Cubic IrAgZnGa from first principles

IrAgZnGa was derived from IrRhZnGa (F-43m) by replacing Rh by Ag.

How was it computed?
We optimised the atoms and lattice with plane-wave PBEsol in VASP, keeping the symmetry. For comparison we relaxed it with the hybrid HSE06 (VASP), the machine-learned potential PET-OMat-S and SCAN+rVV10 (VASP).

Computing times, on virtual CPUs of a shared Intel Xeon server
Method | k-points | One run
PBEsol (VASP) | 11×11×11 | not given
r2SCAN (GPAW) | 11×11×11 | 3.5 min on 2 CPUs
SCAN+rVV10 (VASP) | 11×11×11 | not given
HSE06 (VASP) | 10×10×10 | not given
RPA@r2SCAN (VASP) | n/a | not given
PET-OMat-S | n/a | under 1 s on 1 CPU
One run is the wall time to compute the 4-atom cell from scratch, at fixed geometry with those k-points, plus any analysis of its bands, orbitals and charges, which differs between methods. HSE06 (VASP) takes its exact exchange from every second k-point along each axis. The RPA's time for a cell covers about twenty starts of its program, on the primitive cell and several k-meshes, which count as one run.

The Fermi velocity is from interpolated bands, which at times puts it 10 to 20% too low. HSE06 tends to make a metal's bands too wide and its moments too large, so a GGA is often nearer to measurement. SCAN+rVV10 is the meta-GGA SCAN with nonlocal correlation for dispersion forces. The density of states is a broadened average over interpolated bands, and can be 20% or more from the value at the Fermi level itself.

Where are the atoms?
The crystal is cubic, F-43m (No. 216), with a = 6.138 Å. Its sites are Zn 4c (1/4, 1/4, 1/4); Ga 4d (1/4, 1/4, 3/4); Ag 4a (0, 0, 0); Ir 4b (0, 0, 1/2).

What is known of its stability?
At 0 K, PBEsol finds no imaginary vibration at the zone centre. The RPA's numerical error is about 5 meV per atom in a crystal with a clear gap and 15 in one without, or at times three times that, so it doesn't resolve smaller differences. In RPA@r2SCAN (VASP), at the PBEsol geometry and so with some strain energy, this crystal's formation energy from the elements is −0.154 eV/atom.

What does the calculation predict?
Formation energy (eV/atom): PBEsol gives −0.140, HSE06 gives −0.198, PET-OMat-S gives −0.124, SCAN+rVV10 gives −0.127
Volume per atom (Å³): PBEsol gives 14.46, HSE06 gives 14.79, PET-OMat-S gives 15.16, SCAN+rVV10 gives 14.26
Bulk modulus (GPa): PBEsol gives 172, PET-OMat-S gives 142
Density of states at E_F (states/eV per atom): PBEsol gives 0.38, HSE06 gives 0.31, SCAN+rVV10 gives 0.34
Shear modulus (GPa): PBEsol gives 33, PET-OMat-S gives 28
Highest phonon at Γ (cm⁻¹): PBEsol gives 178, PET-OMat-S gives 165
Mean Fermi velocity (10⁵ m/s): PBEsol gives 8.1, HSE06 gives 10.2, SCAN+rVV10 gives 8.9

It has no band gap in PBEsol. It has none in HSE06 either.